Relaxed structures: AsTe2

In AsTe2, every As atom was replaced by Si, Co or Ni. Each began in the structure of AsTe2, and the atoms and the lattice relaxed within its symmetry.

AsTe2 (P-3m1), relaxed in r2SCAN (our DFT code):
{"group": "P-3m1", "cell": {"a": 4.205, "c": 5.485}, "sites": [["As", "1a", 0, 0, 0], ["Te", "2d", "1/3", "2/3", 0.3011]]}

AsTe2 (P-3m1), relaxed in LDA (VASP):
{"group": "P-3m1", "cell": {"a": 4.129, "c": 5.423}, "sites": [["As", "1a", 0, 0, 0], ["Te", "2d", "1/3", "2/3", 0.3037]]}

AsTe2 (P-3m1), relaxed in rMS-RPBEl (VASP):
{"group": "P-3m1", "cell": {"a": 4.184, "c": 5.43}, "sites": [["As", "1a", 0, 0, 0], ["Te", "2d", "1/3", "2/3", 0.3038]]}

AsTe2 (P-3m1), relaxed in r2SCAN+SOC (our DFT code):
{"group": "P-3m1", "cell": {"a": 4.196, "c": 5.531}, "sites": [["As", "1a", 0, 0, 0], ["Te", "2d", "1/3", "2/3", 0.2995]]}

AsTe2 (P-3m1), relaxed in HSE06 (our DFT code):
{"group": "P-3m1", "cell": {"a": 4.166, "c": 5.451}, "sites": [["As", "1a", 0, 0, 0], ["Te", "2d", "1/3", "2/3", 0.3004]]}

AsTe2 (P-3m1), relaxed in HSEsol+SOC (our DFT code):
{"group": "P-3m1", "cell": {"a": 4.121, "c": 5.453}, "sites": [["As", "1a", 0, 0, 0], ["Te", "2d", "1/3", "2/3", 0.3003]]}

SiTe2 (P-3m1), relaxed in r2SCAN (our DFT code):
{"group": "P-3m1", "cell": {"a": 3.798, "c": 7.089}, "sites": [["Si", "1a", 0, 0, 0], ["Te", "2d", "1/3", "2/3", 0.2266]]}

SiTe2 (P-3m1), relaxed in PBEsol (our DFT code):
{"group": "P-3m1", "cell": {"a": 3.738, "c": 6.754}, "sites": [["Si", "1a", 0, 0, 0], ["Te", "2d", "1/3", "2/3", 0.2408]]}

SiTe2 (P-3m1), relaxed in LDA (VASP):
{"group": "P-3m1", "cell": {"a": 3.723, "c": 6.543}, "sites": [["Si", "1a", 0, 0, 0], ["Te", "2d", "1/3", "2/3", 0.2502]]}

SiTe2 (P-3m1), relaxed in r2SCAN+SOC (our DFT code):
{"group": "P-3m1", "cell": {"a": 3.807, "c": 7.04}, "sites": [["Si", "1a", 0, 0, 0], ["Te", "2d", "1/3", "2/3", 0.2284]]}

SiTe2 (P-3m1), relaxed in HSE06 (our DFT code):
{"group": "P-3m1", "cell": {"a": 3.765, "c": 7.224}, "sites": [["Si", "1a", 0, 0, 0], ["Te", "2d", "1/3", "2/3", 0.2208]]}

SiTe2 (P-3m1), relaxed in HSEsol+SOC (our DFT code):
{"group": "P-3m1", "cell": {"a": 3.743, "c": 6.745}, "sites": [["Si", "1a", 0, 0, 0], ["Te", "2d", "1/3", "2/3", 0.2365]]}

CoTe2 (P-3m1), relaxed in r2SCAN (our DFT code):
{"group": "P-3m1", "cell": {"a": 3.764, "c": 5.66}, "sites": [["Co", "1a", 0, 0, 0], ["Te", "2d", "1/3", "2/3", 0.2332]]}

CoTe2 (P-3m1), relaxed in LDA (VASP):
{"group": "P-3m1", "cell": {"a": 3.709, "c": 5.305}, "sites": [["Co", "1a", 0, 0, 0], ["Te", "2d", "1/3", "2/3", 0.2443]]}

CoTe2 (P-3m1), relaxed in rMS-RPBEl (VASP):
{"group": "P-3m1", "cell": {"a": 3.749, "c": 5.48}, "sites": [["Co", "1a", 0, 0, 0], ["Te", "2d", "1/3", "2/3", 0.2391]]}

CoTe2 (P-3m1), relaxed in r2SCAN+SOC (our DFT code):
{"group": "P-3m1", "cell": {"a": 3.769, "c": 5.672}, "sites": [["Co", "1a", 0, 0, 0], ["Te", "2d", "1/3", "2/3", 0.2323]]}

CoTe2 (P-3m1), relaxed in HSE06 (our DFT code):
{"group": "P-3m1", "cell": {"a": 3.762, "c": 5.554}, "sites": [["Co", "1a", 0, 0, 0], ["Te", "2d", "1/3", "2/3", 0.2336]]}

CoTe2 (P-3m1), relaxed in HSEsol+SOC (our DFT code):
{"group": "P-3m1", "cell": {"a": 3.724, "c": 5.439}, "sites": [["Co", "1a", 0, 0, 0], ["Te", "2d", "1/3", "2/3", 0.2372]]}

NiTe2 (P-3m1), relaxed in r2SCAN (our DFT code):
{"group": "P-3m1", "cell": {"a": 3.861, "c": 5.411}, "sites": [["Ni", "1a", 0, 0, 0], ["Te", "2d", "1/3", "2/3", 0.2407]]}

NiTe2 (P-3m1), relaxed in LDA (VASP):
{"group": "P-3m1", "cell": {"a": 3.801, "c": 5.112}, "sites": [["Ni", "1a", 0, 0, 0], ["Te", "2d", "1/3", "2/3", 0.2527]]}

NiTe2 (P-3m1), relaxed in rMS-RPBEl (VASP):
{"group": "P-3m1", "cell": {"a": 3.841, "c": 5.203}, "sites": [["Ni", "1a", 0, 0, 0], ["Te", "2d", "1/3", "2/3", 0.2502]]}

NiTe2 (P-3m1), relaxed in r2SCAN+SOC (our DFT code):
{"group": "P-3m1", "cell": {"a": 3.855, "c": 5.468}, "sites": [["Ni", "1a", 0, 0, 0], ["Te", "2d", "1/3", "2/3", 0.2393]]}

NiTe2 (P-3m1), relaxed in HSE06 (our DFT code):
{"group": "P-3m1", "cell": {"a": 3.845, "c": 5.328}, "sites": [["Ni", "1a", 0, 0, 0], ["Te", "2d", "1/3", "2/3", 0.2419]]}

NiTe2 (P-3m1), relaxed in HSEsol+SOC (our DFT code):
{"group": "P-3m1", "cell": {"a": 3.801, "c": 5.272}, "sites": [["Ni", "1a", 0, 0, 0], ["Te", "2d", "1/3", "2/3", 0.2442]]}

SiTe2 (P-3m1), held on the lattice of AsTe2, relaxed in r2SCAN (our DFT code):
{"group": "P-3m1", "cell": {"a": 4.204, "c": 5.488}, "sites": [["Si", "1a", 0, 0, 0], ["Te", "2d", "1/3", "2/3", 0.2776]]}

SiTe2 (P-3m1), held on the lattice of AsTe2, relaxed in PBEsol (our DFT code):
{"group": "P-3m1", "cell": {"a": 4.15, "c": 5.437}, "sites": [["Si", "1a", 0, 0, 0], ["Te", "2d", "1/3", "2/3", 0.2838]]}

SiTe2 (P-3m1), held on the lattice of AsTe2, relaxed in LDA (VASP):
{"group": "P-3m1", "cell": {"a": 4.129, "c": 5.423}, "sites": [["Si", "1a", 0, 0, 0], ["Te", "2d", "1/3", "2/3", 0.2853]]}

SiTe2 (P-3m1), held on the lattice of AsTe2, relaxed in rMS-RPBEl (VASP):
{"group": "P-3m1", "cell": {"a": 4.182, "c": 5.432}, "sites": [["Si", "1a", 0, 0, 0], ["Te", "2d", "1/3", "2/3", 0.281]]}

SiTe2 (P-3m1), held on the lattice of AsTe2, relaxed in r2SCAN+SOC (our DFT code):
{"group": "P-3m1", "cell": {"a": 4.196, "c": 5.531}, "sites": [["Si", "1a", 0, 0, 0], ["Te", "2d", "1/3", "2/3", 0.2754]]}

SiTe2 (P-3m1), held on the lattice of AsTe2, relaxed in HSE06 (our DFT code):
{"group": "P-3m1", "cell": {"a": 4.165, "c": 5.451}, "sites": [["Si", "1a", 0, 0, 0], ["Te", "2d", "1/3", "2/3", 0.2738]]}

SiTe2 (P-3m1), held on the lattice of AsTe2, relaxed in HSEsol+SOC (our DFT code):
{"group": "P-3m1", "cell": {"a": 4.121, "c": 5.453}, "sites": [["Si", "1a", 0, 0, 0], ["Te", "2d", "1/3", "2/3", 0.273]]}
